Computed properties of VGa2Al8 (P-1)

The starting structure is a calculated one from the Alexandria database (agm003531015).

How was it computed?
We optimised the atoms and lattice with plane-wave PBEsol in our DFT code, keeping the symmetry. We then ran the hybrid HSE06 (our DFT code) on the result. For comparison we relaxed it with the machine-learned potential PET-OMAD-S.

Computing times, on virtual CPUs of a shared AMD EPYC server
Method | k-points | One run
PBEsol (our DFT code) | 9×5×5 | 65 s on 1 CPU
r2SCAN (GPAW) | 9×5×5 | not given
MS-B86bl (VASP) | 9×5×5 | not given
HSE06 (our DFT code) | 9×5×5 | 79 s on 4 CPUs
PET-OMAD-S | n/a | under 1 s on 1 CPU
One run is the wall time to compute the 11-atom cell from scratch, at fixed geometry with those k-points, plus any analysis of its bands, orbitals and charges, which differs between methods.

The relaxed crystal lies within 0.1 Å of the higher symmetry C2/m. In a test of crystals so near a higher symmetry, about one in twenty had stopped over 1 meV per atom short of its minimum. HSE06 tends to make a metal's bands too wide and its moments too large, so a GGA is often nearer to measurement. The density of states is a broadened average over interpolated bands, and can be 20% or more from the value at the Fermi level itself.

Where are the atoms?
The crystal is triclinic (P-1). Its primitive cell in extended XYZ format, in Å:
11
Lattice="0.0041 3.8293 0.0005 1.4405 0.0008 -6.3788 -7.0919 -1.9223 -0.0036" pbc="T T T"
Al -4.985 1.909 -3.7
Al -0.662 -0.001 -2.682
Al -4.42 1.907 -0.692
Al -1.227 0.001 -5.69
Al -1.675 1.913 -1.003
Al -3.972 -0.005 -5.379
Al 0.464 1.917 -4.642
Al -6.111 -0.009 -1.74
V 0 0 0
Ga -2.16 1.914 -3.903
Ga -3.487 -0.006 -2.479

What is known of its stability?
At 0 K, PBEsol finds no imaginary vibration at the zone centre.

What does the calculation predict?
Property | PBEsol | HSE06 | PET-OMAD-S
Formation energy (eV/atom) | −0.065 | n/a | −0.058
Volume per atom (Å³) | 15.75 | n/a | 15.68
Bulk modulus (GPa) | 90 | n/a | 85
Density of states within 0.4 eV of E_F (states/eV per atom) | 0.44 | 0.34 | n/a
Shear modulus (GPa) | 44 | n/a | 34
Debye temperature from elasticity (K) | 444 | n/a | 394
Highest phonon at Γ (cm⁻¹) | 334 | n/a | 355

It has no band gap in PBEsol. It has none in HSE06 either.